Crystal record: Ba2CuWSe6 (I4/m)

This crystal was built from Ba2CuTeSe6 (I4/m; itself made from Sr2CuTeO6 by substitution) by replacing Te by W.

We optimised the atoms and lattice with plane-wave PBEsol in GPAW, keeping the symmetry. We then ran LAK (VASP) on the result. For comparison we relaxed it with the machine-learned potential PET-OMat-S.

Computing times, on virtual CPUs of a shared Intel Xeon server
Method | k-points | One run
PBEsol (GPAW) | 6×6×6 | 2.3 min on 4 CPUs
LAK (VASP) | 6×6×6 | not given
PET-OMat-S | n/a | under 1 s on 1 CPU
One run is the wall time to compute the 10-atom cell from scratch, at fixed geometry with those k-points, plus any analysis of its bands, orbitals and charges, which differs between methods.

A machine-learned potential finds that this structure, once disturbed, distorts and gains at least 55 meV per atom. The density of states is a broadened average over interpolated bands, and can be 20% or more from the value at the Fermi level itself.

{"space_group": "I4/m (No. 87)", "abc_angstrom": [6.583, 6.583, 11.555], "angles": [90, 90, 90], "sites": [["Cu", "2a", 0, 0, 0], ["Se", "8h", 0.161, 0.3314, 0], ["Se", "4e", 0, 0, 0.2765], ["W", "2b", 0, 0, 0.5], ["Ba", "4d", 0, 0.5, 0.25]]}

Method | Formation energy (eV/atom) | Volume per atom (Å³) | Bulk modulus (GPa) | Density of states at E_F (states/eV per atom)
PBEsol | −0.844 | 25.04 | n/a | 0.64
PET-OMat-S | −0.845 | 26.60 | 45 | n/a
LAK | n/a | n/a | n/a | 0.53

It has no band gap in PBEsol, and the states at the Fermi level are mainly W d and Se p.

At 0 K, PET-OMat-S finds it unstable, with imaginary vibration at the zone centre (down to 55i cm⁻¹).